Crystal record: VSe4 (C2/c)

This crystal was derived from VS4 (C2/c) by replacing S by Se.

How was it computed?
We optimised the atoms and lattice with plane-wave r2SCAN+D3(BJ) in VASP, keeping the symmetry. For comparison we relaxed it with rev-vdW-DF2 (VASP).

Computing times, on virtual CPUs of a shared Intel Xeon server
Method | k-points | One run
r2SCAN+D3(BJ) (VASP) | 4×4×5 | not given
r2SCAN+D3(BJ) (GPAW) | 4×4×5 | 23 min on 8 CPUs
rev-vdW-DF2 (VASP) | 4×4×5 | not given
r2SCAN (VASP) | 4×4×5 | not given
One run is the wall time to compute the 20-atom cell from scratch, at fixed geometry with those k-points, plus any analysis of its bands, orbitals and charges, which differs between methods.

The density of states is a broadened average over interpolated bands, and can be 20% or more from the value at the Fermi level itself.

Where are the atoms?
data_VSe4
_symmetry_space_group_name_H-M 'C2/c'
_symmetry_Int_Tables_number 15
_cell_length_a 13.279
_cell_length_b 10.788
_cell_length_c 7.068
_cell_angle_alpha 90
_cell_angle_beta 110.77
_cell_angle_gamma 90
loop_
_atom_site_label
_atom_site_fract_x
_atom_site_fract_y
_atom_site_fract_z
Se1 0.2483 0.0647 0.5346
Se2 0.2777 0.2859 0.2585
Se3 0.02 0.3571 0.024
Se4 0.0318 0.141 0.0347
V1 0.1128 0.2488 0.3632

What does the calculation predict?
Property | Method and value
Band gap (eV) | r2SCAN+D3(BJ) gives 0.03, rev-vdW-DF2 gives 0.00
Formation energy (eV/atom) | r2SCAN+D3(BJ) gives −0.457, rev-vdW-DF2 gives −0.406
Volume per atom (Å³) | r2SCAN+D3(BJ) gives 23.67, rev-vdW-DF2 gives 22.71
Density of states within 0.4 eV of E_F (states/eV per atom) | rev-vdW-DF2 gives 0.31